Relaxed structures: SiO2

In SiO2, every Si atom was replaced by Ti or Sn. Each began in the structure of SiO2, and the atoms and the lattice relaxed within its symmetry.

SiO2 (I-42d), relaxed in PBEsol+D3(BJ) (our DFT code):
{"group": "I-42d", "cell": {"a": 4.864, "c": 7.304}, "sites": [["O", "8d", 0.1146, 0.75, 0.125], ["Si", "4a", 0, 0, 0]]}

SiO2 (I-42d), relaxed in BEEF-vdW (VASP):
{"group": "I-42d", "cell": {"a": 4.961, "c": 7.366}, "sites": [["O", "8d", 0.1018, 0.75, 0.125], ["Si", "4a", 0, 0, 0]]}

SiO2 (I-42d), relaxed in LDA (SIESTA):
{"group": "I-42d", "cell": {"a": 4.634, "c": 7.289}, "sites": [["O", "8d", 0.1453, 0.75, 0.125], ["Si", "4a", 0, 0, 0]]}

TiO2 (Fd-3m), relaxed in HSE06 (our DFT code):
{"group": "Fd-3m", "origin": 2, "cell": {"a": 8.312}, "sites": [["O", "16d", 0, 0, 0.5], ["Ti", "8b", 0.125, 0.125, 0.625]]}

TiO2 (Fd-3m), relaxed in PBEsol+D3(BJ) (our DFT code):
{"group": "Fd-3m", "origin": 2, "cell": {"a": 8.314}, "sites": [["O", "16c", 0, 0, 0], ["Ti", "8a", 0.125, 0.125, 0.125]]}

TiO2 (Fd-3m), relaxed in BEEF-vdW (VASP):
{"group": "Fd-3m", "origin": 2, "cell": {"a": 8.423}, "sites": [["O", "16d", 0, 0, 0.5], ["Ti", "8b", 0.125, 0.125, 0.625]]}

SnO2 (I-42d), relaxed in HSE06 (our DFT code):
{"group": "I-42d", "cell": {"a": 5.808, "c": 8.291}, "sites": [["O", "8d", 0.1278, 0.75, 0.125], ["Sn", "4a", 0, 0, 0]]}

SnO2 (I-42d), relaxed in BEEF-vdW (VASP):
{"group": "I-42d", "cell": {"a": 5.811, "c": 8.058}, "sites": [["O", "8d", 0.1525, 0.75, 0.125], ["Sn", "4a", 0, 0, 0]]}
